Relaxed structures: LuWO4

Biaxial strain was applied to LuWO4 in the (010) plane. Positive strain is tensile. Indices refer to the conventional cell of the ordered crystal (P2/c). The atoms and the rest of the lattice relaxed, so that the only stress is the imposed one.

LuWO4 (P2/c), relaxed in BEEF-vdW (VASP):
{"group": "P2/c", "cell": {"a": 5.088, "b": 5.633, "c": 5.228, "beta": 96.92}, "sites": [["Lu", "2e", 0, 0.22, 0.75], ["O", "4g", 0.238, 0.0974, 0.1153], ["O", "4g", 0.2807, 0.4204, 0.5209], ["W", "2f", 0.5, 0.314, 0.25]]}

LuWO4 (P2/c), relaxed in r2SCAN+D3(BJ) (our DFT code):
{"group": "P2/c", "cell": {"a": 5.04, "b": 5.468, "c": 5.134, "beta": 98.04}, "sites": [["Lu", "2e", 0, 0.232, 0.75], ["O", "4g", 0.2378, 0.0873, 0.1147], ["O", "4g", 0.2747, 0.4283, 0.5072], ["W", "2f", 0.5, 0.3071, 0.25]]}

LuWO4 (P2/c), +0.8% biaxial strain in the (010) plane, relaxed in r2SCAN (our DFT code):
{"group": "P2/c", "cell": {"a": 5.09, "b": 5.447, "c": 5.183, "beta": 97.94}, "sites": [["Lu", "2e", 0, 0.2312, 0.75], ["O", "4g", 0.2378, 0.0891, 0.114], ["O", "4g", 0.2767, 0.4273, 0.5075], ["W", "2f", 0.5, 0.3078, 0.25]]}

LuWO4 (P2/c), +0.8% biaxial strain in the (010) plane, relaxed in PBEsol (our DFT code):
{"group": "P2/c", "cell": {"a": 5.067, "b": 5.43, "c": 5.176, "beta": 98.11}, "sites": [["Lu", "2e", 0, 0.2302, 0.75], ["O", "4g", 0.2375, 0.0877, 0.1139], ["O", "4g", 0.2771, 0.4278, 0.5092], ["W", "2f", 0.5, 0.3093, 0.25]]}

LuWO4 (P2/c), +0.8% biaxial strain in the (010) plane, relaxed in BEEF-vdW (VASP):
{"group": "P2/c", "cell": {"a": 5.127, "b": 5.585, "c": 5.272, "beta": 96.86}, "sites": [["Lu", "2e", 0, 0.2203, 0.75], ["O", "4g", 0.2381, 0.0977, 0.114], ["O", "4g", 0.2817, 0.42, 0.5197], ["W", "2f", 0.5, 0.3142, 0.25]]}

LuWO4 (P2/c), +0.8% biaxial strain in the (010) plane, relaxed in r2SCAN+D3(BJ) (our DFT code):
{"group": "P2/c", "cell": {"a": 5.078, "b": 5.415, "c": 5.176, "beta": 98.0}, "sites": [["Lu", "2e", 0, 0.2332, 0.75], ["O", "4g", 0.2384, 0.0865, 0.1129], ["O", "4g", 0.2749, 0.4289, 0.5045], ["W", "2f", 0.5, 0.3064, 0.25]]}

LuWO4 (P2/c), +0.8% biaxial strain in the (010) plane, relaxed in HSE06 (our DFT code):
{"group": "P2/c", "cell": {"a": 5.092, "b": 5.491, "c": 5.169, "beta": 97.74}, "sites": [["Lu", "2e", 0, 0.2275, 0.75], ["O", "4g", 0.2373, 0.0941, 0.1172], ["O", "4g", 0.2808, 0.4253, 0.5118], ["W", "2f", 0.5, 0.3103, 0.25]]}

LuWO4 (P2/c), +1.6% biaxial strain in the (010) plane, relaxed in r2SCAN (our DFT code):
{"group": "P2/c", "cell": {"a": 5.13, "b": 5.397, "c": 5.224, "beta": 97.94}, "sites": [["Lu", "2e", 0, 0.2324, 0.75], ["O", "4g", 0.2381, 0.0884, 0.1129], ["O", "4g", 0.277, 0.4279, 0.5048], ["W", "2f", 0.5, 0.3073, 0.25]]}

LuWO4 (P2/c), +1.6% biaxial strain in the (010) plane, relaxed in PBEsol (our DFT code):
{"group": "P2/c", "cell": {"a": 5.107, "b": 5.38, "c": 5.217, "beta": 98.11}, "sites": [["Lu", "2e", 0, 0.2309, 0.75], ["O", "4g", 0.2377, 0.0875, 0.1129], ["O", "4g", 0.2777, 0.428, 0.5074], ["W", "2f", 0.5, 0.3093, 0.25]]}

LuWO4 (P2/c), +1.6% biaxial strain in the (010) plane, relaxed in BEEF-vdW (VASP):
{"group": "P2/c", "cell": {"a": 5.167, "b": 5.54, "c": 5.314, "beta": 96.86}, "sites": [["Lu", "2e", 0, 0.2203, 0.75], ["O", "4g", 0.238, 0.0982, 0.1133], ["O", "4g", 0.283, 0.4193, 0.5191], ["W", "2f", 0.5, 0.3146, 0.25]]}

LuWO4 (P2/c), +1.6% biaxial strain in the (010) plane, relaxed in r2SCAN+D3(BJ) (our DFT code):
{"group": "P2/c", "cell": {"a": 5.119, "b": 5.365, "c": 5.217, "beta": 98.0}, "sites": [["Lu", "2e", 0, 0.2343, 0.75], ["O", "4g", 0.2387, 0.0858, 0.1118], ["O", "4g", 0.2752, 0.4296, 0.5017], ["W", "2f", 0.5, 0.306, 0.25]]}

LuWO4 (P2/c), +1.6% biaxial strain in the (010) plane, relaxed in HSE06 (our DFT code):
{"group": "P2/c", "cell": {"a": 5.133, "b": 5.435, "c": 5.21, "beta": 97.74}, "sites": [["Lu", "2e", 0, 0.229, 0.75], ["O", "4g", 0.2376, 0.0932, 0.1156], ["O", "4g", 0.2808, 0.4262, 0.5084], ["W", "2f", 0.5, 0.3097, 0.25]]}

LuWO4 (P2/c), +2.4% biaxial strain in the (010) plane, relaxed in r2SCAN (our DFT code):
{"group": "P2/c", "cell": {"a": 5.17, "b": 5.346, "c": 5.265, "beta": 97.94}, "sites": [["Lu", "2e", 0, 0.2334, 0.75], ["O", "4g", 0.2384, 0.0878, 0.112], ["O", "4g", 0.2773, 0.4288, 0.5018], ["W", "2f", 0.5, 0.3069, 0.25]]}

LuWO4 (P2/c), +2.4% biaxial strain in the (010) plane, relaxed in PBEsol (our DFT code):
{"group": "P2/c", "cell": {"a": 5.147, "b": 5.334, "c": 5.258, "beta": 98.11}, "sites": [["Lu", "2e", 0, 0.2314, 0.75], ["O", "4g", 0.2377, 0.0876, 0.1122], ["O", "4g", 0.2788, 0.4278, 0.5061], ["W", "2f", 0.5, 0.3094, 0.25]]}

LuWO4 (P2/c), +2.4% biaxial strain in the (010) plane, relaxed in BEEF-vdW (VASP):
{"group": "P2/c", "cell": {"a": 5.208, "b": 5.498, "c": 5.356, "beta": 96.86}, "sites": [["Lu", "2e", 0, 0.22, 0.75], ["O", "4g", 0.2376, 0.0993, 0.1131], ["O", "4g", 0.2847, 0.4183, 0.519], ["W", "2f", 0.5, 0.3153, 0.25]]}

LuWO4 (P2/c), +2.4% biaxial strain in the (010) plane, relaxed in r2SCAN+D3(BJ) (our DFT code):
{"group": "P2/c", "cell": {"a": 5.159, "b": 5.316, "c": 5.258, "beta": 98.0}, "sites": [["Lu", "2e", 0, 0.2353, 0.75], ["O", "4g", 0.239, 0.0852, 0.111], ["O", "4g", 0.2754, 0.4305, 0.4985], ["W", "2f", 0.5, 0.3055, 0.25]]}

LuWO4 (P2/c), +2.4% biaxial strain in the (010) plane, relaxed in HSE06 (our DFT code):
{"group": "P2/c", "cell": {"a": 5.173, "b": 5.381, "c": 5.251, "beta": 97.74}, "sites": [["Lu", "2e", 0, 0.2304, 0.75], ["O", "4g", 0.2381, 0.0923, 0.1143], ["O", "4g", 0.2807, 0.4274, 0.5047], ["W", "2f", 0.5, 0.309, 0.25]]}

LuWO4 (P2/c), +2.4% biaxial strain in the (010) plane, other dimensions held, relaxed in r2SCAN (our DFT code):
{"group": "P2/c", "cell": {"a": 5.17, "b": 5.501, "c": 5.265, "beta": 97.94}, "sites": [["Lu", "2e", 0, 0.2236, 0.75], ["O", "4g", 0.2369, 0.0974, 0.1165], ["O", "4g", 0.2837, 0.421, 0.5154], ["W", "2f", 0.5, 0.3136, 0.25]]}

LuWO4 (P2/c), +2.4% biaxial strain in the (010) plane, other dimensions held, relaxed in PBEsol (our DFT code):
{"group": "P2/c", "cell": {"a": 5.147, "b": 5.483, "c": 5.258, "beta": 98.11}, "sites": [["Lu", "2e", 0, 0.2217, 0.75], ["O", "4g", 0.2361, 0.0968, 0.1165], ["O", "4g", 0.285, 0.4204, 0.5185], ["W", "2f", 0.5, 0.3155, 0.25]]}

LuWO4 (P2/c), +2.4% biaxial strain in the (010) plane, other dimensions held, relaxed in BEEF-vdW (VASP):
{"group": "P2/c", "cell": {"a": 5.208, "b": 5.634, "c": 5.356, "beta": 96.86}, "sites": [["Lu", "2e", 0, 0.2113, 0.75], ["O", "4g", 0.2367, 0.1069, 0.1161], ["O", "4g", 0.2902, 0.4127, 0.5293], ["W", "2f", 0.5, 0.3208, 0.25]]}

LuWO4 (P2/c), +2.4% biaxial strain in the (010) plane, other dimensions held, relaxed in r2SCAN+D3(BJ) (our DFT code):
{"group": "P2/c", "cell": {"a": 5.159, "b": 5.468, "c": 5.258, "beta": 98.0}, "sites": [["Lu", "2e", 0, 0.2266, 0.75], ["O", "4g", 0.2374, 0.0944, 0.1154], ["O", "4g", 0.2813, 0.4233, 0.5115], ["W", "2f", 0.5, 0.3117, 0.25]]}

LuWO4 (P2/c), +2.4% biaxial strain in the (010) plane, other dimensions held, relaxed in HSE06 (our DFT code):
{"group": "P2/c", "cell": {"a": 5.173, "b": 5.55, "c": 5.251, "beta": 97.74}, "sites": [["Lu", "2e", 0, 0.2195, 0.75], ["O", "4g", 0.2369, 0.1019, 0.1193], ["O", "4g", 0.2877, 0.4192, 0.5189], ["W", "2f", 0.5, 0.316, 0.25]]}
